Relaxed structures: NbWSSe3

One point defect at a time was put into NbWSSe3: Se vacancy (site 1 of 3); W vacancy; W interstitial. The perfect cell has 24 atoms. Its lattice was held, and the atoms relaxed.

A neutral Se vacancy (site 1 of 3) in NbWSSe3 (P3m1), 24-atom cell, relaxed in PBE+D3(BJ) (GPAW):
{"group": "P3m1", "cell": {"a": 6.637, "c": 12.456}, "sites": [["Nb", "1b", "1/3", "2/3", 0.2582], ["Nb", "3d", 0.3334, 0.1667, 0.2585], ["S", "1a", 0, 0, 0.3813], ["S", "3d", 0.0002, 0.5001, 0.3812], ["Se", "1a", 0, 0, 0.1186], ["Se", "1b", "1/3", "2/3", 0.6089], ["Se", "3d", 0.0001, 0.5001, 0.1186], ["Se", "3d", 0.3321, 0.1661, 0.8803], ["Se", "3d", 0.3403, 0.1702, 0.6155], ["W", "1a", 0, 0, 0.747], ["W", "3d", 0.0154, 0.5077, 0.7476]]}

A neutral W vacancy in NbWSSe3 (P3m1), 24-atom cell, relaxed in PBE+D3(BJ) (GPAW):
{"group": "P3m1", "cell": {"a": 6.637, "c": 12.456}, "sites": [["Nb", "1b", "1/3", "2/3", 0.259], ["Nb", "3d", 0.3385, 0.1692, 0.2597], ["S", "1a", 0, 0, 0.3804], ["S", "3d", 0.0023, 0.5011, 0.3831], ["Se", "1a", 0, 0, 0.1222], ["Se", "1b", "1/3", "2/3", 0.6154], ["Se", "1b", "1/3", "2/3", 0.8765], ["Se", "3d", 0.0004, 0.5002, 0.1189], ["Se", "3d", 0.3332, 0.1666, 0.8796], ["Se", "3d", 0.3349, 0.1675, 0.6125], ["W", "3d", 0.5058, 0.0115, 0.7461]]}

A neutral W interstitial in NbWSSe3 (P3m1), 24-atom cell, relaxed in PBE+D3(BJ) (GPAW):
{"group": "P3m1", "cell": {"a": 6.637, "c": 12.456}, "sites": [["Nb", "1a", 0, 0, 0.2448], ["Nb", "3d", 0.5008, 0.0015, 0.2573], ["S", "1c", "2/3", "1/3", 0.3817], ["S", "3d", 0.1525, 0.3051, 0.3782], ["Se", "1a", 0, 0, 0.6117], ["Se", "1a", 0, 0, 0.8821], ["Se", "1c", "2/3", "1/3", 0.1179], ["Se", "3d", 0.0123, 0.5061, 0.6101], ["Se", "3d", 0.17, 0.34, 0.1128], ["Se", "3d", 0.5019, 0.0039, 0.8792], ["W", "1b", "1/3", "2/3", 0.4467], ["W", "1c", "2/3", "1/3", 0.7433], ["W", "3d", 0.1655, 0.3311, 0.7468]]}
